Crystal record: W6GaAl (Pm-3)

W6GaAl was built from Mo6GaAl (Pm-3; itself made from V3Ga by substitution) by replacing Mo by W.

Structure relaxed by PBEsol in the program VASP. Relaxed separately: the machine-learned potential PET-OMat-S.

Computing times, on virtual CPUs of a shared server
Method | k-points | One run
PBEsol (VASP) | 8×8×8 | 2.3 min on 1 CPU
PET-OMat-S | n/a | under 1 s on 1 CPU
One run is the wall time to compute the 8-atom cell from scratch, at fixed geometry with those k-points, plus any analysis of its bands, orbitals and charges, which differs between methods.

The density of states is a broadened average over interpolated bands, and can be 20% or more from the value at the Fermi level itself.

The crystal is cubic, Pm-3 (No. 200), with a = 4.955 Å. Its sites are Al 1b (1/2, 1/2, 1/2); Ga 1a (0, 0, 0); W 6g (0, 0.250, 1/2).

Property | PBEsol | PET-OMat-S
Formation energy (eV/atom) | −0.023 | 0.048
Volume per atom (Å³) | 15.20 | 15.66
Bulk modulus (GPa) | n/a | 252
Density of states at E_F (states/eV per atom) | 0.39 | n/a

It has no band gap in PBEsol, and the states at the Fermi level are mainly W d.

At 0 K, PET-OMat-S finds no imaginary vibration in a supercell of 64 atoms.